Relaxed structures: Cd8SSe7

In Cd8SSe7, every Cd atom was replaced by Mg or Hg. Each began in the structure of Cd8SSe7, and the atoms and the lattice relaxed within its symmetry.

Cd8SSe7 (P3m1), relaxed in r2SCAN (VASP):
{"group": "P3m1", "cell": {"a": 4.321, "c": 28.187}, "sites": [["Cd", "1a", 0, 0, 0.1219], ["Cd", "1a", 0, 0, 0.3744], ["Cd", "1a", 0, 0, 0.6269], ["Cd", "1a", 0, 0, 0.8794], ["Cd", "1c", "2/3", "1/3", 0.2482], ["Cd", "1c", "2/3", "1/3", 0.5006], ["Cd", "1c", "2/3", "1/3", 0.7531], ["Cd", "1c", "2/3", "1/3", 0.9956], ["S", "1a", 0, 0, 0.9699], ["Se", "1a", 0, 0, 0.2163], ["Se", "1a", 0, 0, 0.4688], ["Se", "1a", 0, 0, 0.7213], ["Se", "1c", "2/3", "1/3", 0.0902], ["Se", "1c", "2/3", "1/3", 0.3426], ["Se", "1c", "2/3", "1/3", 0.595], ["Se", "1c", "2/3", "1/3", 0.8475]]}

Cd8SSe7 (P3m1), relaxed in PBEsol (VASP):
{"group": "P3m1", "cell": {"a": 4.285, "c": 27.978}, "sites": [["Cd", "1a", 0, 0, 0.1219], ["Cd", "1a", 0, 0, 0.3744], ["Cd", "1a", 0, 0, 0.6269], ["Cd", "1a", 0, 0, 0.8795], ["Cd", "1c", "2/3", "1/3", 0.2481], ["Cd", "1c", "2/3", "1/3", 0.5007], ["Cd", "1c", "2/3", "1/3", 0.7532], ["Cd", "1c", "2/3", "1/3", 0.9955], ["S", "1a", 0, 0, 0.97], ["Se", "1a", 0, 0, 0.2163], ["Se", "1a", 0, 0, 0.4688], ["Se", "1a", 0, 0, 0.7213], ["Se", "1c", "2/3", "1/3", 0.0901], ["Se", "1c", "2/3", "1/3", 0.3425], ["Se", "1c", "2/3", "1/3", 0.595], ["Se", "1c", "2/3", "1/3", 0.8475]]}

Mg8SSe7 (P3m1), relaxed in PBEsol (VASP):
{"group": "P3m1", "cell": {"a": 4.195, "c": 26.954}, "sites": [["Mg", "1a", 0, 0, 0.1207], ["Mg", "1a", 0, 0, 0.3737], ["Mg", "1a", 0, 0, 0.6267], ["Mg", "1a", 0, 0, 0.8798], ["Mg", "1c", "2/3", "1/3", 0.2472], ["Mg", "1c", "2/3", "1/3", 0.5002], ["Mg", "1c", "2/3", "1/3", 0.7532], ["Mg", "1c", "2/3", "1/3", 0.9943], ["S", "1a", 0, 0, 0.9704], ["Se", "1a", 0, 0, 0.2163], ["Se", "1a", 0, 0, 0.4693], ["Se", "1a", 0, 0, 0.7224], ["Se", "1c", "2/3", "1/3", 0.0899], ["Se", "1c", "2/3", "1/3", 0.3428], ["Se", "1c", "2/3", "1/3", 0.5958], ["Se", "1c", "2/3", "1/3", 0.8488]]}

Hg8SSe7 (P3m1), relaxed in PBEsol (VASP):
{"group": "P3m1", "cell": {"a": 4.322, "c": 28.277}, "sites": [["Hg", "1a", 0, 0, 0.122], ["Hg", "1a", 0, 0, 0.3745], ["Hg", "1a", 0, 0, 0.627], ["Hg", "1a", 0, 0, 0.8794], ["Hg", "1c", "2/3", "1/3", 0.2482], ["Hg", "1c", "2/3", "1/3", 0.5007], ["Hg", "1c", "2/3", "1/3", 0.7532], ["Hg", "1c", "2/3", "1/3", 0.9954], ["S", "1a", 0, 0, 0.97], ["Se", "1a", 0, 0, 0.2163], ["Se", "1a", 0, 0, 0.4687], ["Se", "1a", 0, 0, 0.7212], ["Se", "1c", "2/3", "1/3", 0.0902], ["Se", "1c", "2/3", "1/3", 0.3425], ["Se", "1c", "2/3", "1/3", 0.595], ["Se", "1c", "2/3", "1/3", 0.8474]]}

Hg8SSe7 (P3m1), held on the lattice of Cd8SSe7, relaxed in r2SCAN (VASP):
{"group": "P3m1", "cell": {"a": 4.321, "c": 28.189}, "sites": [["Hg", "1a", 0, 0, 0.1219], ["Hg", "1a", 0, 0, 0.3744], ["Hg", "1a", 0, 0, 0.6269], ["Hg", "1a", 0, 0, 0.8794], ["Hg", "1c", "2/3", "1/3", 0.2481], ["Hg", "1c", "2/3", "1/3", 0.5007], ["Hg", "1c", "2/3", "1/3", 0.7531], ["Hg", "1c", "2/3", "1/3", 0.9953], ["S", "1a", 0, 0, 0.9702], ["Se", "1a", 0, 0, 0.2164], ["Se", "1a", 0, 0, 0.4688], ["Se", "1a", 0, 0, 0.7212], ["Se", "1c", "2/3", "1/3", 0.0902], ["Se", "1c", "2/3", "1/3", 0.3425], ["Se", "1c", "2/3", "1/3", 0.595], ["Se", "1c", "2/3", "1/3", 0.8474]]}

Hg8SSe7 (P3m1), held on the lattice of Cd8SSe7, relaxed in PBEsol (VASP):
{"group": "P3m1", "cell": {"a": 4.285, "c": 27.977}, "sites": [["Hg", "1a", 0, 0, 0.1219], ["Hg", "1a", 0, 0, 0.3744], ["Hg", "1a", 0, 0, 0.627], ["Hg", "1a", 0, 0, 0.8795], ["Hg", "1c", "2/3", "1/3", 0.2481], ["Hg", "1c", "2/3", "1/3", 0.5007], ["Hg", "1c", "2/3", "1/3", 0.7532], ["Hg", "1c", "2/3", "1/3", 0.9952], ["S", "1a", 0, 0, 0.9703], ["Se", "1a", 0, 0, 0.2163], ["Se", "1a", 0, 0, 0.4687], ["Se", "1a", 0, 0, 0.7213], ["Se", "1c", "2/3", "1/3", 0.0901], ["Se", "1c", "2/3", "1/3", 0.3425], ["Se", "1c", "2/3", "1/3", 0.595], ["Se", "1c", "2/3", "1/3", 0.8475]]}
